Mg3HfZr5N3 (Cm)

Mg3HfZr5N3 was derived from MgZr2N (C2/m) by replacing 16.7% of the Zr by Hf in an ordered pattern.

How was it computed?
We optimised the atoms and lattice with plane-wave PBEsol in our DFT code, keeping the symmetry. For comparison we relaxed it with the hybrid HSE06 (our DFT code), the machine-learned potential PET-OMAD-S and r2SCAN (our DFT code).

Computing times, on virtual CPUs of a shared Intel Xeon server
Method | k-points | One run
PBEsol (our DFT code) | 7×7×4 | 6.6 min on 1 CPU
r2SCAN (our DFT code) | 7×7×4 | 3.5 min on 2 CPUs
OFR2 (VASP) | 7×7×4 | not given
HISS (our DFT code) | 7×7×4 | 3.3 min on 12 CPUs
HSE06 (our DFT code) | 7×7×4 | 3 min on 12 CPUs
PET-OMAD-S | n/a | under 1 s on 1 CPU
One run is the wall time to compute the 12-atom cell from scratch, at fixed geometry with those k-points, plus any analysis of its bands, orbitals and charges, which differs between methods.

HSE06 tends to make a metal's bands too wide and its moments too large, so a GGA is often nearer to measurement. The density of states is a broadened average over interpolated bands, and can be 20% or more from the value at the Fermi level itself.

Where are the atoms?
The crystal is monoclinic (Cm). Its primitive cell in POSCAR format:
Mg3HfZr5N3
1.0
-1.3562 5.4477 0
-0.6781 2.7238 4.8697
7.8991 0.0076 0
N Mg Hf Zr
3 3 1 5
Direct
0.4966 0 0.5017
0.8378 0.3294 0.5014
0.1672 0.6706 0.5014
0.0023 0 0.9998
0.3329 0.3309 0.9986
0.6638 0.6691 0.9986
0.22 0 0.6573
0.5545 0.3336 0.6612
0.888 0.6664 0.6612
0.7764 0 0.3397
0.1124 0.3357 0.3395
0.4481 0.6643 0.3395

What does the calculation predict?
Formation energy (eV/atom): PBEsol gives −0.966, HSE06 gives −0.943, PET-OMAD-S gives −1.011, r2SCAN gives −0.973
Volume per atom (Å³): PBEsol gives 17.47, HSE06 gives 17.78, PET-OMAD-S gives 17.34, r2SCAN gives 17.88
Bulk modulus (GPa): PET-OMAD-S gives 95
Density of states within 0.4 eV of E_F (states/eV per atom): PBEsol gives 0.61, HSE06 gives 0.43, r2SCAN gives 0.55

It has no band gap in PBEsol, and the states at the Fermi level are mainly Zr d. It has none in HISS or HSE06 either.

What is known of its stability?
At 0 K, PBEsol finds almost no stiffness against one strain, though r2SCAN finds no imaginary vibration at the zone centre.